Relaxed structures: CaGaN

In CaGaN, one Ca atom in 8 was replaced by Mg, Zr or Hf. All runs used one cell of 24 atoms, in which the atoms and the lattice relaxed.

CaGaN (P4/nmm), relaxed in PBE (Quantum ESPRESSO):
{"group": "P4/nmm", "origin": 2, "cell": {"a": 3.591, "c": 7.549}, "sites": [["Ca", "2c", 0.25, 0.25, 0.6485], ["Ga", "2c", 0.25, 0.25, 0.0826], ["N", "2c", 0.25, 0.25, 0.3294]]}

Mg substituting for Ca in CaGaN (P4/nmm), 1 in 8, relaxed in PBE (Quantum ESPRESSO):
{"group": "I4mm", "cell": {"a": 7.1, "c": 15.088}, "sites": [["Ca", "2a", 0, 0, 0.8264], ["Ca", "4b", 0, 0.5, 0.3239], ["Ca", "8c", 0.2486, 0.2486, 0.1767], ["Ga", "2a", 0, 0, 0.0422], ["Ga", "2a", 0, 0, 0.5449], ["Ga", "4b", 0, 0.5, 0.0409], ["Ga", "8c", 0.2419, 0.2419, 0.4583], ["Mg", "2a", 0, 0, 0.3144], ["N", "2a", 0, 0, 0.1666], ["N", "2a", 0, 0, 0.6686], ["N", "4b", 0, 0.5, 0.1642], ["N", "8c", 0.2409, 0.2409, 0.3347]]}

Zr substituting for Ca in CaGaN (P4/nmm), 1 in 8, relaxed in PBE (Quantum ESPRESSO):
{"group": "I4mm", "cell": {"a": 7.13, "c": 14.858}, "sites": [["Ca", "2a", 0, 0, 0.8286], ["Ca", "4b", 0, 0.5, 0.3235], ["Ca", "8c", 0.2463, 0.2463, 0.6724], ["Ga", "2a", 0, 0, 0.0407], ["Ga", "2a", 0, 0, 0.5421], ["Ga", "4b", 0, 0.5, 0.0382], ["Ga", "8c", 0.2401, 0.2401, 0.4623], ["N", "2a", 0, 0, 0.1764], ["N", "2a", 0, 0, 0.6707], ["N", "4b", 0, 0.5, 0.1644], ["N", "8c", 0.2289, 0.2289, 0.3339], ["Zr", "2a", 0, 0, 0.315]]}

Hf substituting for Ca in CaGaN (P4/nmm), 1 in 8, relaxed in PBE (Quantum ESPRESSO):
{"group": "I4mm", "cell": {"a": 7.121, "c": 14.848}, "sites": [["Ca", "2a", 0, 0, 0.8288], ["Ca", "4b", 0, 0.5, 0.3235], ["Ca", "8c", 0.2466, 0.2466, 0.6723], ["Ga", "2a", 0, 0, 0.0408], ["Ga", "2a", 0, 0, 0.5427], ["Ga", "4b", 0, 0.5, 0.0381], ["Ga", "8c", 0.2395, 0.2395, 0.4623], ["Hf", "2a", 0, 0, 0.3146], ["N", "2a", 0, 0, 0.1764], ["N", "2a", 0, 0, 0.6715], ["N", "4b", 0, 0.5, 0.1644], ["N", "8c", 0.2264, 0.2264, 0.3338]]}
